Relaxed structures: Co3Au

A uniaxial stress strained Co3Au along [111]. Positive strain is tensile. The atoms and the rest of the lattice relaxed, so that the only stress is the imposed one.

Co3Au (Pm-3m), +1.5% uniaxial strain along [111], spin-polarized, relaxed in PBEsol (Quantum ESPRESSO):
{"group": "R-3m", "cell": {"a": 5.141, "c": 6.412}, "sites": [["Au", "3a", 0, 0, 0], ["Co", "9e", 0, 0.5, 0]]}

Co3Au (Pm-3m), +3% uniaxial strain along [111], spin-polarized, relaxed in PBEsol (Quantum ESPRESSO):
{"group": "R-3m", "cell": {"a": 5.126, "c": 6.506}, "sites": [["Au", "3a", 0, 0, 0], ["Co", "9e", 0, 0.5, 0]]}

Co3Au (Pm-3m), +4.5% uniaxial strain along [111], spin-polarized, relaxed in PBEsol (Quantum ESPRESSO):
{"group": "R-3m", "cell": {"a": 5.114, "c": 6.601}, "sites": [["Au", "3a", 0, 0, 0], ["Co", "9e", 0, 0.5, 0]]}

Co3Au (Pm-3m), +4.5% uniaxial strain along [111], other dimensions held, spin-polarized, relaxed in PBEsol (Quantum ESPRESSO):
{"group": "R-3m", "cell": {"a": 5.158, "c": 6.601}, "sites": [["Au", "3a", 0, 0, 0], ["Co", "9e", 0, 0.5, 0]]}
